Relaxed structures: Mg3Sb2

In Mg3Sb2, every Mg atom was replaced by Ca or Sn. Each began in the structure of Mg3Sb2, and the atoms and the lattice relaxed within its symmetry.

Mg3Sb2 (P-3m1), relaxed in vdW-DF2 (SIESTA):
{"group": "P-3m1", "cell": {"a": 4.688, "c": 7.574}, "sites": [["Mg", "1a", 0, 0, 0], ["Mg", "2d", "1/3", "2/3", 0.3702], ["Sb", "2d", "1/3", "2/3", 0.7677]]}

Ca3Sb2 (P-3m1), relaxed in PBE (GPAW) (doubtful: it relaxed to a cell whose proportions differ from the given one's by over 8%):
{"group": "P-3m1", "cell": {"a": 5.165, "c": 7.377}, "sites": [["Ca", "1a", 0, 0, 0], ["Ca", "2d", "1/3", "2/3", 0.3363], ["Sb", "2d", "1/3", "2/3", 0.7788]]}

Sn3Sb2 (P-3m1), relaxed in PBEsol (VASP):
{"group": "P-3m1", "cell": {"a": 5.278, "c": 6.185}, "sites": [["Sb", "2d", "1/3", "2/3", 0.7629], ["Sn", "1a", 0, 0, 0], ["Sn", "2d", "1/3", "2/3", 0.2614]]}
